Relaxed structures: TaTe2

In a sheet of TaTe2, one Ta atom in 12 was replaced by V, Nb or Bi. All runs used one cell of 36 atoms, in which the atoms and the in-plane lattice relaxed.

A sheet of TaTe2, relaxed in r2SCAN:
36
Lattice="11.129 6.4253 0 -11.129 6.4253 0 0 0 16.6833" pbc="T T F"
Te -1.855 1.071 6.535
Te 1.855 1.071 6.535
Te -7.419 4.284 6.535
Te -3.71 4.284 6.535
Te 0 4.284 6.535
Te 3.71 4.284 6.535
Te 7.419 4.284 6.535
Te -5.564 7.496 6.535
Te -1.855 7.496 6.535
Te 1.855 7.496 6.535
Te 5.564 7.496 6.535
Te 0 10.709 6.535
Ta 0 0 8.343
Ta -5.564 3.213 8.343
Ta -1.855 3.213 8.343
Ta 1.855 3.213 8.343
Ta 5.564 3.213 8.343
Ta -7.419 6.425 8.343
Ta -3.71 6.425 8.343
Ta 0 6.425 8.343
Ta 3.71 6.425 8.343
Ta 7.419 6.425 8.343
Ta -1.855 9.638 8.343
Ta 1.855 9.638 8.343
Te -1.855 1.071 10.151
Te 1.855 1.071 10.151
Te -7.419 4.284 10.151
Te -3.71 4.284 10.151
Te 0 4.284 10.151
Te 3.71 4.284 10.151
Te 7.419 4.284 10.151
Te -5.564 7.496 10.151
Te -1.855 7.496 10.151
Te 1.855 7.496 10.151
Te 5.564 7.496 10.151
Te 0 10.709 10.151

A sheet of TaTe2, relaxed in r2SCAN+D3(BJ)-ATM:
36
Lattice="11.0782 6.396 0 -11.0782 6.396 0 0 0 16.6833" pbc="T T F"
Te -1.846 1.066 6.532
Te 1.846 1.066 6.532
Te -7.385 4.264 6.532
Te -3.693 4.264 6.532
Te 0 4.264 6.532
Te 3.693 4.264 6.532
Te 7.385 4.264 6.532
Te -5.539 7.462 6.532
Te -1.846 7.462 6.532
Te 1.846 7.462 6.532
Te 5.539 7.462 6.532
Te 0 10.66 6.532
Ta 0 0 8.343
Ta -5.539 3.198 8.343
Ta -1.846 3.198 8.343
Ta 1.846 3.198 8.343
Ta 5.539 3.198 8.343
Ta -7.385 6.396 8.343
Ta -3.693 6.396 8.343
Ta 0 6.396 8.343
Ta 3.693 6.396 8.343
Ta 7.385 6.396 8.343
Ta -1.846 9.594 8.343
Ta 1.846 9.594 8.343
Te -1.846 1.066 10.154
Te 1.846 1.066 10.154
Te -7.385 4.264 10.154
Te -3.693 4.264 10.154
Te 0 4.264 10.154
Te 3.693 4.264 10.154
Te 7.385 4.264 10.154
Te -5.539 7.462 10.154
Te -1.846 7.462 10.154
Te 1.846 7.462 10.154
Te 5.539 7.462 10.154
Te 0 10.66 10.154

A sheet of TaTe2, relaxed in HSE06:
36
Lattice="11.0397 6.3738 0 -11.0397 6.3738 0 0 0 16.6833" pbc="T T F"
Te -1.84 1.062 6.533
Te 1.84 1.062 6.533
Te -7.36 4.249 6.533
Te -3.68 4.249 6.533
Te 0 4.249 6.533
Te 3.68 4.249 6.533
Te 7.36 4.249 6.533
Te -5.52 7.436 6.533
Te -1.84 7.436 6.533
Te 1.84 7.436 6.533
Te 5.52 7.436 6.533
Te 0 10.623 6.533
Ta 0 0 8.343
Ta -5.52 3.187 8.343
Ta -1.84 3.187 8.343
Ta 1.84 3.187 8.343
Ta 5.52 3.187 8.343
Ta -7.36 6.374 8.343
Ta -3.68 6.374 8.343
Ta 0 6.374 8.343
Ta 3.68 6.374 8.343
Ta 7.36 6.374 8.343
Ta -1.84 9.561 8.343
Ta 1.84 9.561 8.343
Te -1.84 1.062 10.152
Te 1.84 1.062 10.152
Te -7.36 4.249 10.152
Te -3.68 4.249 10.152
Te 0 4.249 10.152
Te 3.68 4.249 10.152
Te 7.36 4.249 10.152
Te -5.52 7.436 10.152
Te -1.84 7.436 10.152
Te 1.84 7.436 10.152
Te 5.52 7.436 10.152
Te 0 10.623 10.152

A sheet of TaTe2, relaxed in HISS:
36
Lattice="11.0351 6.3711 0 -11.0351 6.3711 0 0 0 16.6833" pbc="T T F"
Te -1.839 1.062 6.545
Te 1.839 1.062 6.545
Te -7.357 4.247 6.545
Te -3.678 4.247 6.545
Te 0 4.247 6.545
Te 3.678 4.247 6.545
Te 7.357 4.247 6.545
Te -5.518 7.433 6.545
Te -1.839 7.433 6.545
Te 1.839 7.433 6.545
Te 5.518 7.433 6.545
Te 0 10.619 6.545
Ta 0 0 8.343
Ta -5.518 3.186 8.343
Ta -1.839 3.186 8.343
Ta 1.839 3.186 8.343
Ta 5.518 3.186 8.343
Ta -7.357 6.371 8.343
Ta -3.678 6.371 8.343
Ta 0 6.371 8.343
Ta 3.678 6.371 8.343
Ta 7.357 6.371 8.343
Ta -1.839 9.557 8.343
Ta 1.839 9.557 8.343
Te -1.839 1.062 10.141
Te 1.839 1.062 10.141
Te -7.357 4.247 10.141
Te -3.678 4.247 10.141
Te 0 4.247 10.141
Te 3.678 4.247 10.141
Te 7.357 4.247 10.141
Te -5.518 7.433 10.141
Te -1.839 7.433 10.141
Te 1.839 7.433 10.141
Te 5.518 7.433 10.141
Te 0 10.619 10.141

V substituting for Ta in a sheet of TaTe2, 1 in 12, spin-polarized, relaxed in r2SCAN:
36
Lattice="11.1347 6.4286 0 -11.1347 6.4286 0 0 0 16.6833" pbc="T T F"
Te -7.438 4.294 6.53
Te -3.721 4.287 6.523
Te 0 4.269 6.53
Te 3.721 4.287 6.523
Te 7.438 4.294 6.53
Te -5.562 7.508 6.523
Te -1.852 7.492 6.523
Te 1.852 7.492 6.523
Te 5.562 7.508 6.523
Te -1.835 1.059 6.552
Te 1.835 1.059 6.552
Te 0 10.739 6.552
V 0 0 8.343
Ta -5.575 3.219 8.343
Ta -1.869 3.209 8.343
Ta 1.869 3.209 8.343
Ta 5.575 3.219 8.343
Ta -7.421 6.443 8.343
Ta -3.712 6.429 8.343
Ta 0 6.42 8.343
Ta 3.712 6.429 8.343
Ta 7.421 6.443 8.343
Ta -1.844 9.634 8.343
Ta 1.844 9.634 8.343
Te -1.835 1.059 10.134
Te 1.835 1.059 10.134
Te 0 10.739 10.134
Te -7.438 4.294 10.156
Te -3.721 4.287 10.163
Te 0 4.269 10.156
Te 3.721 4.287 10.163
Te 7.438 4.294 10.156
Te -5.562 7.508 10.163
Te -1.852 7.492 10.163
Te 1.852 7.492 10.163
Te 5.562 7.508 10.163

V substituting for Ta in a sheet of TaTe2, 1 in 12, spin-polarized, relaxed in PBEsol:
36
Lattice="10.8838 6.2838 0 -10.8838 6.2838 0 0 0 16.6833" pbc="T T F"
Te -1.756 1.014 6.502
Te 1.756 1.014 6.502
Te -3.614 4.19 6.499
Te 3.614 4.19 6.499
Te -5.448 7.319 6.499
Te -1.822 7.343 6.499
Te 1.822 7.343 6.499
Te 5.448 7.319 6.499
Te 0 10.54 6.502
Te -7.257 4.19 6.586
Te 0 4.188 6.586
Te 7.257 4.19 6.586
V 0 0 8.343
Ta -5.354 3.091 8.343
Ta -1.862 3.069 8.343
Ta 1.862 3.069 8.343
Ta 5.354 3.091 8.343
Ta -3.628 6.284 8.343
Ta 3.628 6.284 8.343
Ta -7.295 6.362 8.343
Ta 0 6.385 8.343
Ta 7.295 6.362 8.343
Ta -1.727 9.421 8.343
Ta 1.727 9.421 8.343
Te -7.257 4.19 10.1
Te 0 4.188 10.1
Te 7.257 4.19 10.1
Te -1.756 1.014 10.184
Te 1.756 1.014 10.184
Te -3.614 4.19 10.186
Te 3.614 4.19 10.186
Te -5.448 7.319 10.186
Te -1.822 7.343 10.186
Te 1.822 7.343 10.186
Te 5.448 7.319 10.186
Te 0 10.54 10.184

V substituting for Ta in a sheet of TaTe2, 1 in 12, spin-polarized, relaxed in r2SCAN+D3(BJ)-ATM:
36
Lattice="11.0755 6.3944 0 -11.0755 6.3944 0 0 0 16.6833" pbc="T T F"
Te 0 4.249 6.527
Te -7.396 4.27 6.527
Te -3.699 4.263 6.519
Te 3.699 4.263 6.519
Te 7.396 4.27 6.527
Te -5.534 7.466 6.519
Te -1.843 7.453 6.519
Te 1.843 7.453 6.519
Te 5.534 7.466 6.519
Te -1.822 1.052 6.55
Te 1.822 1.052 6.55
Te 0 10.685 6.55
V 0 0 8.343
Ta -5.542 3.2 8.343
Ta -1.858 3.192 8.343
Ta 1.858 3.192 8.343
Ta 5.542 3.2 8.343
Ta -7.382 6.407 8.343
Ta -3.692 6.394 8.343
Ta 0 6.389 8.343
Ta 3.692 6.394 8.343
Ta 7.382 6.407 8.343
Ta -1.836 9.583 8.343
Ta 1.836 9.583 8.343
Te -1.822 1.052 10.135
Te 1.822 1.052 10.135
Te 0 10.685 10.135
Te 0 4.249 10.159
Te -7.396 4.27 10.159
Te -3.699 4.263 10.167
Te 3.699 4.263 10.167
Te 7.396 4.27 10.159
Te -5.534 7.466 10.167
Te -1.843 7.453 10.167
Te 1.843 7.453 10.167
Te 5.534 7.466 10.167

V substituting for Ta in a sheet of TaTe2, 1 in 12, spin-polarized, relaxed in HSE06:
36
Lattice="11.068 6.3901 0 -11.068 6.3901 0 0 0 16.6833" pbc="T T F"
Te -1.829 1.056 6.549
Te 1.829 1.056 6.549
Te 0 4.237 6.531
Te -7.398 4.271 6.531
Te -3.701 4.262 6.526
Te 3.701 4.262 6.526
Te 7.398 4.271 6.531
Te -1.84 7.444 6.526
Te 1.84 7.444 6.526
Te -5.527 7.464 6.526
Te 5.527 7.464 6.526
Te 0 10.668 6.549
V 0 0 8.343
Ta -5.547 3.203 8.343
Ta -1.861 3.185 8.343
Ta 1.861 3.185 8.343
Ta 5.547 3.203 8.343
Ta -7.379 6.409 8.343
Ta -3.689 6.39 8.343
Ta 0 6.375 8.343
Ta 3.689 6.39 8.343
Ta 7.379 6.409 8.343
Ta -1.828 9.576 8.343
Ta 1.828 9.576 8.343
Te -1.829 1.056 10.137
Te 1.829 1.056 10.137
Te 0 10.668 10.137
Te 0 4.237 10.154
Te -7.398 4.271 10.154
Te -3.701 4.262 10.16
Te 3.701 4.262 10.16
Te 7.398 4.271 10.154
Te -1.84 7.444 10.16
Te 1.84 7.444 10.16
Te -5.527 7.464 10.16
Te 5.527 7.464 10.16

V substituting for Ta in a sheet of TaTe2, 1 in 12, spin-polarized, relaxed in HISS:
36
Lattice="11.0826 6.3985 0 -11.0826 6.3985 0 0 0 16.6833" pbc="T T F"
Te 0 4.23 6.549
Te -7.419 4.284 6.549
Te -3.716 4.271 6.536
Te 3.716 4.271 6.536
Te 7.419 4.284 6.549
Te -1.841 7.443 6.536
Te 1.841 7.443 6.536
Te -5.525 7.481 6.536
Te 5.525 7.481 6.536
Te -1.852 1.069 6.552
Te 1.852 1.069 6.552
Te 0 10.658 6.552
V 0 0 8.343
Ta -5.564 3.212 8.343
Ta -1.881 3.19 8.343
Ta 1.881 3.19 8.343
Ta 5.564 3.212 8.343
Ta -7.379 6.432 8.343
Ta -3.694 6.399 8.343
Ta 0 6.372 8.343
Ta 3.694 6.399 8.343
Ta 7.379 6.432 8.343
Ta -1.822 9.573 8.343
Ta 1.822 9.573 8.343
Te -1.852 1.069 10.134
Te 1.852 1.069 10.134
Te 0 4.23 10.137
Te -7.419 4.284 10.137
Te -3.716 4.271 10.149
Te 3.716 4.271 10.149
Te 7.419 4.284 10.137
Te -1.841 7.443 10.149
Te 1.841 7.443 10.149
Te -5.525 7.481 10.149
Te 5.525 7.481 10.149
Te 0 10.658 10.134

Nb substituting for Ta in a sheet of TaTe2, 1 in 12, relaxed in r2SCAN (doubtful: the cells may differ in a second way, such as a distortion that only some of them made, so their differences needn't come from the stated change):
36
Lattice="11.1155 6.4176 0 -11.1155 6.4176 0 0 0 16.6833" pbc="T T F"
Te -1.816 1.048 6.434
Te 1.816 1.048 6.434
Te 0 10.738 6.434
Te -3.657 4.271 6.541
Te 3.657 4.271 6.541
Te -5.588 7.449 6.541
Te 5.588 7.449 6.541
Te -1.87 7.533 6.541
Te 1.87 7.533 6.541
Te -7.392 4.268 6.61
Te 0 4.3 6.61
Te 7.392 4.268 6.61
Nb 0 0 8.343
Ta -1.85 3.041 8.343
Ta 1.85 3.041 8.343
Ta -5.467 3.156 8.343
Ta 5.467 3.156 8.343
Ta -3.705 6.418 8.343
Ta 3.705 6.418 8.343
Ta -7.557 6.499 8.343
Ta 0 6.522 8.343
Ta 7.557 6.499 8.343
Ta -1.709 9.712 8.343
Ta 1.709 9.712 8.343
Te -7.392 4.268 10.075
Te -3.657 4.271 10.145
Te 0 4.3 10.075
Te 3.657 4.271 10.145
Te 7.392 4.268 10.075
Te -5.588 7.449 10.145
Te 5.588 7.449 10.145
Te -1.87 7.533 10.145
Te 1.87 7.533 10.145
Te -1.816 1.048 10.252
Te 1.816 1.048 10.252
Te 0 10.738 10.252

Nb substituting for Ta in a sheet of TaTe2, 1 in 12, relaxed in PBEsol (doubtful: the cells may differ in a second way, such as a distortion that only some of them made, so their differences needn't come from the stated change):
36
Lattice="10.8782 6.2805 0 -10.8782 6.2805 0 0 0 16.6833" pbc="T T F"
Te -1.769 1.021 6.406
Te 1.769 1.021 6.406
Te 0 10.519 6.406
Te -3.565 4.168 6.534
Te 3.565 4.168 6.534
Te -5.486 7.284 6.534
Te 5.486 7.284 6.534
Te -1.827 7.389 6.534
Te 1.827 7.389 6.534
Te -7.232 4.175 6.57
Te 0 4.21 6.57
Te 7.232 4.175 6.57
Nb 0 0 8.343
Ta -1.761 2.975 8.343
Ta 1.761 2.975 8.343
Ta -5.359 3.094 8.343
Ta 5.359 3.094 8.343
Ta -7.421 6.318 8.343
Ta -3.626 6.281 8.343
Ta 3.626 6.281 8.343
Ta 7.421 6.318 8.343
Ta 0 6.373 8.343
Ta -1.696 9.548 8.343
Ta 1.696 9.548 8.343
Te -7.232 4.175 10.115
Te 0 4.21 10.115
Te 7.232 4.175 10.115
Te -3.565 4.168 10.152
Te 3.565 4.168 10.152
Te -5.486 7.284 10.152
Te 5.486 7.284 10.152
Te -1.827 7.389 10.152
Te 1.827 7.389 10.152
Te -1.769 1.021 10.279
Te 1.769 1.021 10.279
Te 0 10.519 10.279

Nb substituting for Ta in a sheet of TaTe2, 1 in 12, relaxed in r2SCAN+D3(BJ)-ATM (doubtful: the cells may differ in a second way, such as a distortion that only some of them made, so their differences needn't come from the stated change):
36
Lattice="11.06 6.3855 0 -11.06 6.3855 0 0 0 16.6833" pbc="T T F"
Te -1.805 1.042 6.426
Te 1.805 1.042 6.426
Te 0 10.687 6.426
Te -3.636 4.248 6.538
Te 3.636 4.248 6.538
Te -5.563 7.41 6.538
Te 5.563 7.41 6.538
Te -1.861 7.498 6.538
Te 1.861 7.498 6.538
Te -7.354 4.246 6.607
Te 7.354 4.246 6.607
Te 0 4.28 6.607
Nb 0 0 8.343
Ta -1.836 3.022 8.343
Ta 1.836 3.022 8.343
Ta -5.438 3.14 8.343
Ta 5.438 3.14 8.343
Ta -3.687 6.385 8.343
Ta 3.687 6.385 8.343
Ta -7.525 6.464 8.343
Ta 0 6.492 8.343
Ta 7.525 6.464 8.343
Ta -1.699 9.67 8.343
Ta 1.699 9.67 8.343
Te -7.354 4.246 10.079
Te -3.636 4.248 10.147
Te 3.636 4.248 10.147
Te 7.354 4.246 10.079
Te 0 4.28 10.079
Te -5.563 7.41 10.147
Te 5.563 7.41 10.147
Te -1.861 7.498 10.147
Te 1.861 7.498 10.147
Te -1.805 1.042 10.26
Te 1.805 1.042 10.26
Te 0 10.687 10.26

Nb substituting for Ta in a sheet of TaTe2, 1 in 12, relaxed in HSE06 (doubtful: the cells may differ in a second way, such as a distortion that only some of them made, so their differences needn't come from the stated change):
36
Lattice="11.0164 6.3603 0 -11.0164 6.3603 0 0 0 16.6833" pbc="T T F"
Te -1.788 1.032 6.411
Te 1.788 1.032 6.411
Te 0 10.656 6.411
Te -3.606 4.228 6.543
Te 3.606 4.228 6.543
Te -5.552 7.369 6.543
Te 5.552 7.369 6.543
Te -1.858 7.484 6.543
Te 1.858 7.484 6.543
Te -7.316 4.224 6.616
Te 7.316 4.224 6.616
Te 0 4.273 6.616
Nb 0 0 8.343
Ta -1.81 2.985 8.343
Ta 1.81 2.985 8.343
Ta -5.402 3.119 8.343
Ta 5.402 3.119 8.343
Ta -7.526 6.435 8.343
Ta -3.672 6.36 8.343
Ta 3.672 6.36 8.343
Ta 7.526 6.435 8.343
Ta 0 6.483 8.343
Ta -1.68 9.66 8.343
Ta 1.68 9.66 8.343
Te -7.316 4.224 10.07
Te -3.606 4.228 10.143
Te 3.606 4.228 10.143
Te 7.316 4.224 10.07
Te 0 4.273 10.07
Te -5.552 7.369 10.143
Te 5.552 7.369 10.143
Te -1.858 7.484 10.143
Te 1.858 7.484 10.143
Te -1.788 1.032 10.274
Te 1.788 1.032 10.274
Te 0 10.656 10.274

Nb substituting for Ta in a sheet of TaTe2, 1 in 12, relaxed in HISS (doubtful: the cells may differ in a second way, such as a distortion that only some of them made, so their differences needn't come from the stated change):
36
Lattice="11.0176 6.361 0 -11.0176 6.361 0 0 0 16.6833" pbc="T T F"
Te -1.787 1.032 6.421
Te 1.787 1.032 6.421
Te 0 10.658 6.421
Te -7.317 4.225 6.633
Te -3.605 4.23 6.555
Te 3.605 4.23 6.555
Te 7.317 4.225 6.633
Te 0 4.273 6.633
Te -5.552 7.368 6.555
Te 5.552 7.368 6.555
Te -1.861 7.485 6.555
Te 1.861 7.485 6.555
Nb 0 0 8.343
Ta -1.817 2.977 8.343
Ta 1.817 2.977 8.343
Ta -5.399 3.117 8.343
Ta 5.399 3.117 8.343
Ta -7.531 6.446 8.343
Ta -3.673 6.361 8.343
Ta 3.673 6.361 8.343
Ta 7.531 6.446 8.343
Ta 0 6.488 8.343
Ta -1.67 9.66 8.343
Ta 1.67 9.66 8.343
Te -7.317 4.225 10.053
Te -3.605 4.23 10.131
Te 3.605 4.23 10.131
Te 7.317 4.225 10.053
Te 0 4.273 10.053
Te -5.552 7.368 10.131
Te 5.552 7.368 10.131
Te -1.861 7.485 10.131
Te 1.861 7.485 10.131
Te -1.787 1.032 10.265
Te 1.787 1.032 10.265
Te 0 10.658 10.265

Bi substituting for Ta in a sheet of TaTe2, 1 in 12, relaxed in r2SCAN:
36
Lattice="11.2573 6.4994 0 -11.2573 6.4994 0 0 0 16.6833" pbc="T T F"
Te -2.088 1.205 6.405
Te 2.088 1.205 6.405
Te 0 10.588 6.405
Te -3.822 4.381 6.52
Te 3.822 4.381 6.52
Te -1.883 7.498 6.52
Te 1.883 7.498 6.52
Te -5.552 7.619 6.52
Te 5.552 7.619 6.52
Te 0 4.25 6.639
Te -7.577 4.374 6.639
Te 7.577 4.374 6.639
Bi 0 0 8.343
Ta -5.597 3.231 8.343
Ta -2.062 3.214 8.343
Ta 2.062 3.214 8.343
Ta 5.597 3.231 8.343
Ta -3.752 6.499 8.343
Ta 0 6.537 8.343
Ta 3.752 6.499 8.343
Ta -7.443 6.678 8.343
Ta 7.443 6.678 8.343
Ta -1.752 9.606 8.343
Ta 1.752 9.606 8.343
Te 0 4.25 10.047
Te -7.577 4.374 10.047
Te 7.577 4.374 10.047
Te -3.822 4.381 10.166
Te 3.822 4.381 10.166
Te -1.883 7.498 10.166
Te 1.883 7.498 10.166
Te -5.552 7.619 10.166
Te 5.552 7.619 10.166
Te -2.088 1.205 10.281
Te 2.088 1.205 10.281
Te 0 10.588 10.281

Bi substituting for Ta in a sheet of TaTe2, 1 in 12, relaxed in PBEsol:
36
Lattice="11.009 6.356 0 -11.009 6.356 0 0 0 16.6833" pbc="T T F"
Te -2.053 1.185 6.385
Te 2.053 1.185 6.385
Te 0 10.342 6.385
Te -3.743 4.282 6.496
Te 3.743 4.282 6.496
Te -1.837 7.329 6.496
Te 1.837 7.329 6.496
Te -5.429 7.457 6.496
Te 5.429 7.457 6.496
Te 0 4.152 6.625
Te -7.413 4.28 6.625
Te 7.413 4.28 6.625
Bi 0 0 8.343
Ta -2.016 3.149 8.343
Ta 2.016 3.149 8.343
Ta -5.483 3.165 8.343
Ta 5.483 3.165 8.343
Ta -3.67 6.356 8.343
Ta 0 6.381 8.343
Ta 3.67 6.356 8.343
Ta -7.274 6.527 8.343
Ta 7.274 6.527 8.343
Ta -1.72 9.392 8.343
Ta 1.72 9.392 8.343
Te 0 4.152 10.061
Te -7.413 4.28 10.061
Te 7.413 4.28 10.061
Te -3.743 4.282 10.19
Te 3.743 4.282 10.19
Te -1.837 7.329 10.19
Te 1.837 7.329 10.19
Te -5.429 7.457 10.19
Te 5.429 7.457 10.19
Te -2.053 1.185 10.301
Te 2.053 1.185 10.301
Te 0 10.342 10.301

Bi substituting for Ta in a sheet of TaTe2, 1 in 12, relaxed in r2SCAN+D3(BJ)-ATM:
36
Lattice="11.2006 6.4667 0 -11.2006 6.4667 0 0 0 16.6833" pbc="T T F"
Te -2.074 1.197 6.399
Te 2.074 1.197 6.399
Te 0 10.539 6.399
Te -3.803 4.359 6.516
Te 3.803 4.359 6.516
Te -1.873 7.461 6.516
Te 1.873 7.461 6.516
Te -5.525 7.581 6.516
Te 5.525 7.581 6.516
Te 0 4.227 6.637
Te -7.54 4.353 6.637
Te 7.54 4.353 6.637
Bi 0 0 8.343
Ta -5.568 3.215 8.343
Ta -2.052 3.195 8.343
Ta 2.052 3.195 8.343
Ta 5.568 3.215 8.343
Ta -3.734 6.467 8.343
Ta 0 6.504 8.343
Ta 3.734 6.467 8.343
Ta -7.407 6.646 8.343
Ta 7.407 6.646 8.343
Ta -1.741 9.559 8.343
Ta 1.741 9.559 8.343
Te 0 4.227 10.048
Te -7.54 4.353 10.048
Te 7.54 4.353 10.048
Te -3.803 4.359 10.17
Te 3.803 4.359 10.17
Te -1.873 7.461 10.17
Te 1.873 7.461 10.17
Te -5.525 7.581 10.17
Te 5.525 7.581 10.17
Te -2.074 1.197 10.286
Te 2.074 1.197 10.286
Te 0 10.539 10.286

Bi substituting for Ta in a sheet of TaTe2, 1 in 12, relaxed in HSE06:
36
Lattice="11.1703 6.4492 0 -11.1703 6.4492 0 0 0 16.6833" pbc="T T F"
Te -2.073 1.197 6.396
Te 2.073 1.197 6.396
Te 0 10.504 6.396
Te -3.792 4.349 6.515
Te 3.792 4.349 6.515
Te -1.871 7.44 6.515
Te 1.871 7.44 6.515
Te -5.508 7.558 6.515
Te 5.508 7.558 6.515
Te 0 4.211 6.648
Te -7.524 4.344 6.648
Te 7.524 4.344 6.648
Bi 0 0 8.343
Ta -5.545 3.201 8.343
Ta -2.055 3.18 8.343
Ta 2.055 3.18 8.343
Ta 5.545 3.201 8.343
Ta -3.723 6.449 8.343
Ta 3.723 6.449 8.343
Ta 0 6.496 8.343
Ta -7.389 6.639 8.343
Ta 7.389 6.639 8.343
Ta -1.726 9.529 8.343
Ta 1.726 9.529 8.343
Te 0 4.211 10.038
Te -7.524 4.344 10.038
Te 7.524 4.344 10.038
Te -3.792 4.349 10.171
Te 3.792 4.349 10.171
Te -1.871 7.44 10.171
Te 1.871 7.44 10.171
Te -5.508 7.558 10.171
Te 5.508 7.558 10.171
Te -2.073 1.197 10.289
Te 2.073 1.197 10.289
Te 0 10.504 10.289
